Relaxed structures: MgCd2Zn3O6

One point defect at a time was put into MgCd2Zn3O6: Zn vacancy (site 1 of 3); Cd vacancy (site 2 of 2). The perfect cell has 36 atoms. Its lattice was held, and the atoms relaxed.

MgCd2Zn3O6 (P3m1), relaxed in LDA (Quantum ESPRESSO):
{"group": "P3m1", "cell": {"a": 3.283, "c": 16.307}, "sites": [["Cd", "1b", "1/3", "2/3", 0.4985], ["Cd", "1b", "1/3", "2/3", 0.8438], ["Mg", "1c", "2/3", "1/3", 0.3206], ["O", "1b", "1/3", "2/3", 0.286], ["O", "1b", "1/3", "2/3", 0.6317], ["O", "1b", "1/3", "2/3", 0.9771], ["O", "1c", "2/3", "1/3", 0.1316], ["O", "1c", "2/3", "1/3", 0.439], ["O", "1c", "2/3", "1/3", 0.7848], ["Zn", "1b", "1/3", "2/3", 0.1677], ["Zn", "1c", "2/3", "1/3", 0.0127], ["Zn", "1c", "2/3", "1/3", 0.6671]]}

A neutral Zn vacancy (site 1 of 3) in MgCd2Zn3O6 (P3m1), 36-atom cell, relaxed in LDA (Quantum ESPRESSO):
{"group": "P31m", "cell": {"a": 5.687, "c": 16.307}, "sites": [["Cd", "1a", 0, 0, 0.4847], ["Cd", "1a", 0, 0, 0.8482], ["Cd", "2b", "1/3", "2/3", 0.5024], ["Cd", "2b", "1/3", "2/3", 0.8415], ["Mg", "3c", 0, 0.6645, 0.3189], ["O", "1a", 0, 0, 0.3084], ["O", "1a", 0, 0, 0.6232], ["O", "1a", 0, 0, 0.9798], ["O", "2b", "1/3", "2/3", 0.2864], ["O", "2b", "1/3", "2/3", 0.6339], ["O", "2b", "1/3", "2/3", 0.9734], ["O", "3c", 0, 0.6171, 0.129], ["O", "3c", 0, 0.6507, 0.44], ["O", "3c", 0, 0.6734, 0.7836], ["Zn", "2b", "1/3", "2/3", 0.1684], ["Zn", "3c", 0, 0.6656, 0.0146], ["Zn", "3c", 0, 0.6745, 0.6664]]}

A neutral Cd vacancy (site 2 of 2) in MgCd2Zn3O6 (P3m1), 36-atom cell, spin-polarized, relaxed in LDA (Quantum ESPRESSO):
{"group": "P31m", "cell": {"a": 5.687, "c": 16.307}, "sites": [["Cd", "1a", 0, 0, 0.4969], ["Cd", "2b", "1/3", "2/3", 0.5002], ["Cd", "2b", "1/3", "2/3", 0.8409], ["Mg", "3c", 0, 0.6672, 0.3188], ["O", "1a", 0, 0, 0.2838], ["O", "1a", 0, 0, 0.6297], ["O", "1a", 0, 0, 0.9898], ["O", "2b", "1/3", "2/3", 0.2853], ["O", "2b", "1/3", "2/3", 0.6331], ["O", "2b", "1/3", "2/3", 0.9759], ["O", "3c", 0, 0.6627, 0.1312], ["O", "3c", 0, 0.6642, 0.4386], ["O", "3c", 0, 0.675, 0.7875], ["Zn", "1a", 0, 0, 0.1631], ["Zn", "2b", "1/3", "2/3", 0.166], ["Zn", "3c", 0, 0.6698, 0.0092], ["Zn", "3c", 0, 0.6721, 0.6722]]}
